Computed properties of Au2ClI (Amm2)

The starting structure is that of CuI (Cmcm), with half of the I replaced by Cl and Cu replaced by Au in one ordered arrangement.

We optimised the atoms and lattice with plane-wave PBE+D3(BJ) in our DFT code, keeping the symmetry. We then ran the hybrid HSE06+SOC (our DFT code) on the result.

Computing times, on virtual CPUs of a shared Intel Xeon (Granite Rapids) server
Method | k-points | One run
PBE+D3(BJ) (our DFT code) | 11×8×8 | 3.1 min on 1 CPU
r2SCAN+rVV10 (VASP) | 11×8×8 | not given
HSE06+SOC (our DFT code) | 6×4×4 | 3.2 min on 6 CPUs
One run is the wall time to compute the 4-atom cell from scratch, at fixed geometry with those k-points, plus any analysis of its bands, orbitals and charges, which differs between methods.

The formation energy's elemental references include the I2 molecule.

Orthorhombic, Amm2 (No. 38), with a = 3.695 Å, b = 6.903 Å, c = 8.376 Å
Cl 2a (0, 0, 0.815)
I 2b (1/2, 0, 0.168)
Au 2a (0, 0, 0.398), 2b (1/2, 0, 0.619)

Band gap (eV): PBE+D3(BJ) gives 0.04, HSE06+SOC gives 0.24
Formation energy (eV/atom): PBE+D3(BJ) gives −0.140
Volume per atom (Å³): PBE+D3(BJ) gives 26.70
Bulk modulus (GPa): PBE+D3(BJ) gives 24
Shear modulus (GPa): PBE+D3(BJ) gives 9
Debye temperature from elasticity (K): PBE+D3(BJ) gives 113
Highest TO phonon at Γ (cm⁻¹): PBE+D3(BJ) gives 231

Local-orbital vdW-DF-cx in the program SIESTA has no result, as it relaxes the parent to another structure.

At 0 K, PBE+D3(BJ) finds no imaginary vibration at the zone centre.